Relaxed structures: In4P3As

In In4P3As, one P atom in 12 (site 3 of 3) was replaced by N or Ge. All runs used one cell of 32 atoms, in which the atoms and the lattice relaxed.

In4P3As (Pm), relaxed in PBE (Quantum ESPRESSO):
{"group": "Pm", "cell": {"a": 6.964, "b": 4.241, "c": 7.35, "beta": 90.01}, "sites": [["As", "1b", 0.127, 0.5, 0.8346], ["In", "1a", 0.497, 0, 0.3331], ["In", "1a", 0.9964, 0, 0.6597], ["In", "1b", 0.5103, 0.5, 0.8335], ["In", "1b", 0.9957, 0.5, 0.1736], ["P", "1a", 0.1244, 0, 0.3322], ["P", "1a", 0.6255, 0, 0.6639], ["P", "1b", 0.6237, 0.5, 0.1692]]}

N substituting for P (site 3 of 3) in In4P3As (Pm), 1 in 12, relaxed in PBE (Quantum ESPRESSO):
32
Lattice="-6.9005 0 7.2778 6.901 0 7.2783 -6.9008 8.3945 -0.0002" pbc="T T T"
As -5.936 6.338 1.228
P -2.588 4.225 2.441
In -0.084 0 2.47
In 3.549 0 4.578
In -3.531 0 4.828
P 0.947 0 4.796
P -6.021 4.19 4.868
In -3.439 4.152 4.89
P 0.88 4.205 4.868
In -6.916 2.1 6.05
In -0.005 2.074 5.982
In -6.906 6.321 5.982
P -2.593 6.323 5.991
In -0.015 6.295 6.05
P -2.587 2.028 6.116
P -9.488 6.366 6.116
In 3.454 2.104 8.449
In -3.447 6.291 8.448
As -5.936 2.056 8.506
As 0.786 2.063 8.497
As -6.115 6.332 8.497
In -3.256 1.863 8.647
In -10.156 6.532 8.647
N -2.572 0 9.734
P 4.268 0 9.701
P -2.588 4.169 9.719
In -0.325 0 9.759
In -6.911 4.162 9.753
In -0.01 4.233 9.753
P 0.775 0 12.092
In -3.439 4.242 12.168
P -2.593 2.072 13.269

Ge substituting for P (site 3 of 3) in In4P3As (Pm), 1 in 12, relaxed in PBE (Quantum ESPRESSO):
32
Lattice="-7.005 0 7.3837 7.0058 0 7.3845 -7.0054 8.4605 -0.0004" pbc="T T T"
As -6.133 6.325 1.205
In -0.016 0 2.528
P -2.621 4.248 2.481
In -3.49 0 4.933
In 3.443 0 4.945
P -6.134 4.228 4.926
P 0.872 4.232 4.927
In -3.531 4.256 4.907
P 0.841 0 4.96
In -7.05 2.102 6.093
P -2.636 2.148 6.112
In -0.046 2.127 6.121
P -9.642 6.312 6.112
In -7.051 6.333 6.121
In -0.044 6.358 6.093
P -2.637 6.348 6.154
As -6.133 2.136 8.589
In -3.459 2.121 8.568
As 0.935 2.113 8.601
In 3.601 2.125 8.618
In -10.465 6.34 8.568
As -6.07 6.347 8.6
In -3.404 6.335 8.618
Ge -2.619 0 9.883
In -0.012 0 9.921
P 4.4 0 9.874
P -2.621 4.212 9.865
In -0.041 4.209 9.905
In -7.046 4.251 9.905
P 0.924 0 12.323
In -3.531 4.205 12.291
P -2.637 2.112 13.538
